SnMgTe2 (P4mm)

SnMgTe2 was modelled from SnZnS2 (P4mm; itself made from SnO by substitution) by replacing S by Te, then replacing Zn by Mg.

How was it computed?
We optimised the atoms and lattice with plane-wave rev-vdW-DF2 in VASP, keeping the symmetry.

Computing times, on virtual CPUs of a shared server
Method | k-points | One run
rev-vdW-DF2 (VASP) | 7×7×10 | 95 s on 1 CPU
r2SCAN+rVV10 (VASP) | 7×7×10 | 5.7 min on 2 CPUs
One run is the wall time to compute the 4-atom cell from scratch, at fixed geometry with those k-points, plus any analysis of its bands, orbitals and charges, which differs between methods.

A machine-learned potential finds that this structure, once disturbed, distorts and gains at least 279 meV per atom. The density of states is a broadened average over interpolated bands, and can be 20% or more from the value at the Fermi level itself. The orbitals' densities at the program's own Fermi level add up to more than the rev-vdW-DF2 density of states. Two such values in three are over 10% too low, and some by half. The Fermi velocity is from interpolated bands, which at times puts it 10 to 20% too low.

Where are the atoms?
data_SnMgTe2
_symmetry_space_group_name_H-M 'P4mm'
_symmetry_Int_Tables_number 99
_cell_length_a 5.552
_cell_length_b 5.552
_cell_length_c 4.185
_cell_angle_alpha 90
_cell_angle_beta 90
_cell_angle_gamma 90
loop_
_atom_site_label
_atom_site_fract_x
_atom_site_fract_y
_atom_site_fract_z
Te1 0 0.5 0.0555
Mg1 0 0 0.1926
Sn1 0.5 0.5 0.6964

What does the calculation predict?
Property | rev-vdW-DF2
Formation energy (eV/atom) | −0.289
Volume per atom (Å³) | 32.25
Density of states at E_F (states/eV per atom) | 0.20
Highest phonon at Γ (cm⁻¹) | 233
Mean Fermi velocity (10⁵ m/s) | 4.4

It has no band gap in rev-vdW-DF2, and the states at the Fermi level are mainly Te p.

What is known of its stability?
At 0 K, rev-vdW-DF2 finds it unstable, with imaginary vibration at the zone centre (down to 34i cm⁻¹).